Relaxed structures: Ge2SSe

In Ge2SSe, one S atom in 8 was replaced by N or I. All runs used one cell of 32 atoms, in which the atoms and the lattice relaxed.

N substituting for S in Ge2SSe (Pmn21), 1 in 8, relaxed in rVV10:
32
Lattice="-7.4897 -4.6258 0.027 7.4897 -4.6258 0.027 0 -0.0674 10.8013" pbc="T T T"
Se 0 -2.289 1.149
Se -3.745 -6.915 1.176
Se 0.003 -6.882 1.165
Se 3.742 -6.882 1.165
Ge -5.617 -5.178 1.541
Ge -1.886 -5.151 1.502
Ge 5.631 -5.151 1.502
Ge 1.872 -5.127 1.458
Ge -0.059 -4.006 4.051
Ge 3.804 -4.006 4.051
Ge -4.06 -3.847 4.138
Ge 0.315 -8.473 4.165
S -1.819 -7.026 4.401
S -1.926 -2.4 4.374
S 1.872 -2.43 4.394
N 1.872 -7.404 4.723
S 0.034 -4.81 6.382
S 3.711 -4.81 6.382
S -0.002 -0.153 6.446
Ge 1.872 -6.559 6.48
S -3.743 -4.778 6.473
Ge -1.861 -6.355 6.743
Ge -1.884 -1.729 6.716
Ge 1.872 -1.742 6.772
Ge 0.017 -7.546 9.381
Ge -3.762 -2.92 9.354
Ge -0.001 -2.933 9.366
Ge 3.746 -2.933 9.366
Se -5.617 -4.667 9.75
Se -1.883 -4.663 9.712
Se 1.872 -4.679 9.693
Se 5.628 -4.663 9.712

I substituting for S in Ge2SSe (Pmn21), 1 in 8, relaxed in rVV10:
32
Lattice="-7.6996 -4.51 -0.0089 7.6996 -4.51 -0.0089 0 0.0213 11.1493" pbc="T T T"
Se -0.003 -6.821 1.095
Se -3.847 -2.311 1.104
Se -0.006 -2.315 1.148
Se 3.856 -2.315 1.148
Ge 1.925 -5.08 1.342
Ge -5.775 -5.063 1.389
Ge -1.916 -5.063 1.379
Ge 5.765 -5.063 1.379
Ge -0.33 -8.694 4.215
Ge -3.519 -4.184 4.224
Ge 0.044 -3.865 4.254
Ge 3.806 -3.865 4.254
I 1.925 -6.796 4.379
S -1.953 -6.813 4.514
S -1.897 -2.303 4.523
S 1.925 -2.206 4.479
S -3.791 -4.567 6.626
S -0.058 -0.057 6.634
S -0.019 -4.395 6.702
S 3.869 -4.395 6.702
Ge 1.925 -1.652 6.888
Ge -1.884 -6.145 6.974
Ge -1.966 -1.635 6.983
Ge 1.925 -5.804 7.366
Ge 0.005 -7.308 9.677
Ge -3.855 -2.798 9.686
Ge -0.049 -2.703 9.693
Ge 3.899 -2.703 9.693
Se -5.775 -4.557 9.938
Se -1.924 -4.519 9.926
Se 5.773 -4.519 9.926
Se 1.925 -4.446 9.879
